Computed properties of NiCo2CuAl4 (R-3m)

This crystal was derived from RuCo2CuAl4 (R-3m; itself made from RuCoAl2 by substitution) by replacing Ru by Ni.

Structure relaxed by r2SCAN in the program VASP. Relaxed separately: PBEsol (VASP) and the machine-learned potential MACE-MPA-0.

Computing times, on virtual CPUs of a shared Intel Xeon server
Method | k-points | One run
r2SCAN (VASP) | 10×10×10 | not given
PBEsol (VASP) | 10×10×10 | not given
HSE06 (VASP) | 8×8×8 | not given
MACE-MPA-0 | n/a | under 1 s on 1 CPU
PBEsol+DMFT (w2dynamics) | 10×10×10 | 11 min on 8 CPUs
One run is the wall time to compute the 8-atom cell from scratch, at fixed geometry with those k-points, plus any analysis of its bands, orbitals and charges, which differs between methods. HSE06 (VASP) takes its exact exchange from every second k-point along each axis. DMFT's k-points and times are for primitive cells, which can have fewer atoms, and one run covers its bands and all the iterations of its loop.

The properties listed below are for a state with no moment on Co or Ni. Optical values are for the mean permittivity over polarisations, from direct transitions, broadened by 0.1 eV or more, and lack excitons, local fields and phonons. They have a k-mesh of their own (14×14×14), which can leave them a few per cent off. Free electrons have Gaussian fillings of 0.2 eV here, and an assumed damping of 0.1 eV. In tests on known metals, the reflectance of orange or red light was typically 5 points off, but up to 30 in coloured ones such as copper and gold. In tests on known crystals, the index and extinction at 193 nm were typically 0.1 off, and at times 0.6.

data_NiCo2CuAl4
_symmetry_space_group_name_H-M 'R-3m'
_symmetry_Int_Tables_number 166
_cell_length_a 4.048
_cell_length_b 4.048
_cell_length_c 19.891
_cell_angle_alpha 90
_cell_angle_beta 90
_cell_angle_gamma 120
loop_
_atom_site_label
_atom_site_fract_x
_atom_site_fract_y
_atom_site_fract_z
Al1 0 0 0.3759
Al2 0 0 0.1257
Co1 0 0 0.2483
Cu1 0 0 0
Ni1 0 0 0.5

Formation energy (eV/atom): r2SCAN gives −0.475, PBEsol gives −0.514, MACE-MPA-0 gives −0.500
Volume per atom (Å³): r2SCAN gives 11.76, PBEsol gives 11.78, MACE-MPA-0 gives 11.97
Reflectance at 589 nm (%): r2SCAN gives 41.3, PBEsol gives 41.4
Refractive index at 589 nm: r2SCAN gives 2.38, PBEsol gives 2.63
Extinction coefficient at 193 nm: r2SCAN gives 2.48, PBEsol gives 2.41
Bulk modulus (GPa): MACE-MPA-0 gives 172

It has no band gap in r2SCAN, and the states at the Fermi level are mainly Co d. It has none in HSE06 either. Dynamical mean-field theory (PBEsol+DMFT in w2dynamics; U = 7.3 eV and J = 0.88 eV on Co d; U = 8.5 eV and J = 0.93 eV on Ni d) describes the paramagnet at 600 K. Such results depend on U and J. The paramagnet is a Fermi liquid. It has a mass enhancement of 1.4 and no large unscreened d moment.

At 0 K, MACE-MPA-0 finds no imaginary vibration in a supercell of 32 atoms.